Computed properties of Rb5NaO2Te (P4/mmm)

Rb5NaO2Te was built from Cs5AgO2Te (P4/mmm) by replacing Cs by Rb, then replacing Ag by Na.

How was it computed?
The geometry is from HSE06 (our DFT code, 420 eV cutoff) under symmetry constraints. Single-point runs followed with LAK (VASP). Values from r2SCAN (our DFT code) and the machine-learned potential SevenNet-l3i5 follow a separate relaxation.

Computing times, on virtual CPUs of a shared AMD EPYC server
Method | k-points | One run
HSE06 (our DFT code) | 4×4×3 | 46 s on 2 CPUs
r2SCAN (our DFT code) | 4×4×3 | 35 s on 1 CPU
LAK (VASP) | 4×4×3 | not given
mBEEF (VASP) | 4×4×3 | not given
HISS (our DFT code) | 3×3×2 | 63 s on 1 CPU
SevenNet-l3i5 | n/a | under 1 s on 1 CPU
One run is the wall time to compute the 9-atom cell from scratch, at fixed geometry with those k-points, plus any analysis of its bands, orbitals and charges, which differs between methods. Semilocal runs correct the energies, forces and stresses of HISS (our DFT code) for a coarse k-mesh, and a single run's time leaves them out.

Spin-orbit coupling is left out of the properties listed below, though the crystal holds Te.

Where are the atoms?
The crystal is tetragonal (P4/mmm). Its primitive cell in POSCAR format:
Rb5NaO2Te
1.0
5.5661 0 0
0 5.5661 0
0 0 10.3993
O Na Te Rb
2 1 1 5
Direct
0 0 0.2921
0 0 0.7079
0 0 0.5
0.5 0.5 0
0 0 0
0 0.5 0.2411
0 0.5 0.7589
0.5 0 0.2411
0.5 0 0.7589

What is known of its stability?
At 0 K, HSE06 finds no imaginary vibration at the zone centre.

What does the calculation predict?
Property | Method and value
Band gap (eV) | HSE06 gives 1.62, r2SCAN gives 0.82, LAK gives 0.71
Formation energy (eV/atom) | HSE06 gives −0.983, r2SCAN gives −1.133, SevenNet-l3i5 gives −1.017
Volume per atom (Å³) | HSE06 gives 35.80, r2SCAN gives 35.68, SevenNet-l3i5 gives 36.30
Bulk modulus (GPa) | SevenNet-l3i5 gives 16
Harmonic-mean electron mass (m_e) | r2SCAN gives 0.430, LAK gives 0.422
Harmonic-mean hole mass (m_e) | LAK gives 2.70
Shear modulus (GPa) | SevenNet-l3i5 gives 7
Debye temperature from elasticity (K) | SevenNet-l3i5 gives 156
Highest TO phonon at Γ (cm⁻¹) | HSE06 gives 426, r2SCAN gives 426, SevenNet-l3i5 gives 404

In HSE06 the gap is nearly direct. The hybrid HISS in our DFT code disagrees on the band gap, giving 2.15 eV.